Relaxed structures: GaAl7As4Sb4

One point defect at a time was put into GaAl7As4Sb4: Al-on-As antisite (site 4 of 4); Ga-on-Sb antisite (site 1 of 4); Sb vacancy (site 2 of 4). The perfect cell has 48 atoms. Its lattice was held, and the atoms relaxed.

GaAl7As4Sb4 (R3m), relaxed in PBEsol:
{"group": "R3m", "cell": {"a": 4.179, "c": 82.047}, "sites": [["Al", "3a", 0, 0, 0.1259], ["Al", "3a", 0, 0, 0.2533], ["Al", "3a", 0, 0, 0.3705], ["Al", "3a", 0, 0, 0.6256], ["Al", "3a", 0, 0, 0.7482], ["Al", "3a", 0, 0, 0.8755], ["Al", "3a", 0, 0, 0.9981], ["As", "3a", 0, 0, 0.0281], ["As", "3a", 0, 0, 0.2833], ["As", "3a", 0, 0, 0.5332], ["As", "3a", 0, 0, 0.6557], ["Ga", "3a", 0, 0, 0.5033], ["Sb", "3a", 0, 0, 0.1582], ["Sb", "3a", 0, 0, 0.4029], ["Sb", "3a", 0, 0, 0.7805], ["Sb", "3a", 0, 0, 0.9079]]}

A neutral Al-on-As antisite (site 4 of 4) in GaAl7As4Sb4 (R3m), 48-atom cell, spin-polarized, relaxed in PBEsol:
48
Lattice="6.2682 3.6189 0 6.2682 -3.6189 0 2.0894 -1.2063 -27.349" pbc="T T T"
Al 2.086 -1.205 -27.202
Al 6.261 -1.202 -27.154
Al 10.444 -1.204 -27.202
As 8.36 -2.414 -26.45
As 6.265 1.218 -26.446
As 10.435 1.204 -26.446
Al 4.177 -2.412 -23.986
Al 8.356 -2.412 -23.988
Al 6.267 1.207 -23.986
As 6.267 -3.616 -23.245
As 4.179 0 -23.246
As 8.355 0 -23.245
Al 6.268 -3.618 -20.788
Al 4.178 0 -20.789
Al 8.357 0 -20.788
Sb 2.089 -1.206 -19.795
Sb 6.268 -1.206 -19.794
Sb 10.447 -1.206 -19.795
Al 2.09 -1.206 -17.142
Al 6.268 -1.206 -17.141
Al 10.447 -1.207 -17.142
As 8.357 -2.412 -16.406
As 6.269 1.207 -16.406
As 10.447 1.205 -16.406
Ga 8.355 -2.411 -13.954
Ga 6.271 1.208 -13.954
Ga 10.447 1.203 -13.954
Sb 6.268 -3.619 -12.981
Sb 4.18 -0.001 -12.995
Sb 8.358 0 -12.981
Al 6.269 -3.619 -10.325
Al 4.181 -0.001 -10.345
Al 8.358 0 -10.325
Sb 2.097 -1.203 -9.341
Sb 6.264 -1.204 -9.339
Sb 10.448 -1.214 -9.341
Al 2.105 -1.198 -6.681
Al 6.258 -1.201 -6.678
Al 10.448 -1.224 -6.681
Sb 8.349 -2.408 -5.67
Sb 6.283 1.213 -5.678
Sb 10.449 1.19 -5.678
Al 8.281 -2.369 -2.982
Al 10.449 1.117 -2.992
Al 6.347 1.249 -2.992
Al 4.182 -0.002 -2.448
As 8.36 0.001 -2.304
As 12.537 -0.002 -2.304

A neutral Ga-on-Sb antisite (site 1 of 4) in GaAl7As4Sb4 (R3m), 48-atom cell, relaxed in PBEsol:
48
Lattice="6.2682 3.6189 0 6.2682 -3.6189 0 2.0894 -1.2063 -27.349" pbc="T T T"
Al 2.089 -1.206 -27.194
Al 6.268 -1.206 -27.192
Al 10.446 -1.206 -27.194
As 8.359 -2.413 -26.459
As 6.268 1.209 -26.459
As 10.445 1.206 -26.459
Al 4.185 -2.408 -23.995
Al 8.35 -2.408 -23.995
Al 6.268 1.199 -23.995
As 4.177 0.001 -23.257
As 8.358 0.001 -23.257
As 12.536 -0.001 -23.257
Al 6.268 -3.424 -20.802
Al 4.347 -0.097 -20.802
Al 8.189 -0.097 -20.802
Sb 2.089 -1.206 -19.823
Sb 10.447 -1.206 -19.823
Ga 6.268 -1.206 -19.616
Al 6.268 -1.206 -17.175
Al 2.09 -1.206 -17.138
Al 10.447 -1.206 -17.138
As 8.36 -2.414 -16.393
As 6.268 1.209 -16.393
As 10.445 1.205 -16.393
Ga 8.371 -2.421 -13.955
Ga 6.269 1.221 -13.955
Ga 10.434 1.198 -13.955
Sb 6.269 -3.608 -12.968
Sb 4.189 -0.006 -12.968
Sb 8.348 -0.006 -12.968
Al 6.269 -3.614 -10.323
Al 4.183 -0.003 -10.323
Al 8.354 -0.003 -10.323
Sb 2.09 -1.207 -9.333
Sb 6.269 -1.207 -9.319
Sb 10.447 -1.206 -9.333
Al 2.09 -1.207 -6.683
Al 6.269 -1.207 -6.672
Al 10.447 -1.206 -6.683
Sb 8.36 -2.414 -5.697
Sb 6.268 1.208 -5.697
Sb 10.445 1.205 -5.697
Al 8.358 -2.413 -3.04
Al 6.268 1.207 -3.04
Al 10.446 1.206 -3.04
As 6.268 -3.618 -2.309
As 4.179 0 -2.307
As 8.357 0 -2.309

A neutral Sb vacancy (site 2 of 4) in GaAl7As4Sb4 (R3m), 48-atom cell, relaxed in PBEsol:
47
Lattice="6.2682 3.6189 0 6.2682 -3.6189 0 2.0894 -1.2063 -27.349" pbc="T T T"
Al 2.09 -1.207 -27.223
Al 6.27 -1.207 -27.243
Al 10.448 -1.207 -27.223
As 4.182 -2.41 -26.439
As 8.358 -2.413 -26.44
As 6.268 1.202 -26.439
Al 4.179 -2.406 -23.939
Al 8.357 -2.412 -23.94
Al 6.263 1.203 -23.939
As 6.266 -3.618 -23.162
As 8.356 0.001 -23.162
As 4.175 0.002 -23.134
Al 6.264 -3.614 -20.669
Al 8.352 0.002 -20.669
Al 4.173 0.003 -20.627
Sb 6.276 -1.211 -19.602
Sb 10.443 -1.185 -19.607
Sb 8.337 2.405 -19.607
Al 6.261 -1.202 -16.882
Al 10.442 -1.184 -16.891
Al 8.335 2.406 -16.891
As 4.164 -2.352 -16.093
As 8.394 -2.434 -16.134
As 6.209 1.189 -16.093
Ga 8.67 -2.593 -13.626
Ga 4.136 -2.067 -13.563
Ga 5.948 1.07 -13.563
Sb 6.279 -3.579 -12.931
Sb 8.329 -0.029 -12.931
Al 4.207 -0.017 -11.738
Al 6.285 -3.616 -10.308
Al 8.363 -0.016 -10.308
Sb 10.465 -1.528 -9.632
Sb 2.377 -1.061 -9.632
Sb 6.006 -1.055 -9.601
Al 10.458 -1.283 -6.933
Al 2.161 -1.177 -6.933
Al 6.217 -1.177 -6.91
Sb 8.332 -2.398 -5.875
Sb 6.317 1.228 -5.874
Sb 10.453 1.153 -5.874
Al 8.352 -2.41 -3.17
Al 6.284 1.212 -3.17
Al 10.45 1.19 -3.17
As 6.272 -3.621 -2.37
As 4.185 -0.003 -2.403
As 8.361 -0.002 -2.37
